Relaxed structures: InAl5N6

One point defect at a time was put into InAl5N6: N vacancy (site 5 of 6); Al vacancy (site 5 of 5); Cu interstitial. The perfect cell has 36 atoms. Its lattice was held, and the atoms relaxed.

InAl5N6 (Cm), relaxed in PBE (VASP):
{"group": "Cm", "cell": {"a": 11.751, "b": 3.191, "c": 7.578, "beta": 104.67}, "sites": [["Al", "2a", 0.0543, 0.5, 0.1182], ["Al", "2a", 0.2264, 0, 0.4351], ["Al", "2a", 0.281, 0, 0.0626], ["Al", "2a", 0.3862, 0.5, 0.7772], ["Al", "2a", 0.4416, 0.5, 0.384], ["In", "2a", 0.1125, 0.5, 0.7229], ["N", "2a", 0.0707, 0, 0.2659], ["N", "2a", 0.1882, 0.5, 0.0122], ["N", "2a", 0.2476, 0.5, 0.5799], ["N", "2a", 0.3518, 0, 0.3139], ["N", "2a", 0.4033, 0, 0.9301], ["N", "2a", 0.4963, 0.5, 0.6379]]}

A neutral Al vacancy (site 5 of 5) in InAl5N6 (Cm), 36-atom cell, spin-polarized, relaxed in PBE (VASP):
35
Lattice="-1.9075 0 7.3341 5.8754 4.7859 -0.0097 -5.8754 4.7859 0.0097" pbc="T T T"
N 1.002 1.599 0.504
N 1.002 4.782 0.504
N 0.992 7.976 0.511
Al 0.925 3.191 1.63
Al -4.998 4.787 1.609
Al 0.878 6.38 1.6
In -1.86 7.976 2.036
In -1.858 1.624 2.051
In -1.858 4.757 2.051
N -0.659 6.378 2.643
N -0.633 3.191 2.669
N -6.535 4.789 2.653
N -3.718 5.013 2.931
N 2.157 6.154 2.922
N 2.165 3.191 3.085
Al 2.146 4.775 4.162
Al -3.73 6.392 4.172
Al -0.421 3.191 4.525
Al -6.371 4.816 4.506
Al -0.495 6.351 4.496
N 0.459 1.583 5.032
N 0.459 4.798 5.032
N 0.173 7.976 5.133
N 3.637 4.8 5.379
N -2.239 6.367 5.388
N -1.995 3.191 5.58
Al -2.333 1.579 6.484
Al -2.333 4.802 6.484
Al -2.299 7.976 6.452
Al -5.072 3.191 6.885
Al 0.787 4.79 6.876
Al -5.088 6.377 6.886
N 1.785 3.191 7.234
N -4.092 4.78 7.249
N 1.783 6.387 7.239

A neutral Cu interstitial in InAl5N6 (Cm), 36-atom cell, relaxed in PBE (VASP):
37
Lattice="-1.9075 0 7.3341 5.8754 4.7859 -0.0097 -5.8754 4.7859 0.0097" pbc="T T T"
N 1.047 1.585 0.509
N 1.047 4.796 0.509
N 0.983 7.976 0.51
Cu -1.165 3.191 0.593
Al -4.956 4.789 1.642
Al 0.919 6.378 1.632
Al 1.005 3.191 1.661
In -1.843 7.976 2.01
In -1.93 1.491 2.156
In -1.93 4.89 2.156
N -0.622 3.191 2.634
N -6.496 4.761 2.665
N -0.621 6.406 2.655
N 2.184 3.191 3.116
N 2.097 6.376 3.143
N -3.778 4.791 3.153
Al -3.755 3.191 4.186
Al 2.118 4.773 4.171
Al -3.757 6.394 4.181
Al -0.469 3.191 4.495
Al -6.334 4.777 4.51
Al -0.458 6.39 4.5
N 0.415 1.602 5.04
N 0.415 4.779 5.04
N 0.416 7.976 5.025
N -2.198 3.191 5.346
N 3.674 4.758 5.337
N -2.201 6.409 5.347
Al -2.241 1.54 6.384
Al -2.241 4.841 6.384
Al -2.313 7.976 6.45
Al -5.179 3.191 6.848
Al 0.814 4.78 6.871
Al -5.062 6.387 6.881
N 1.804 6.369 7.149
N 1.804 3.191 7.199
N -4.071 4.798 7.158
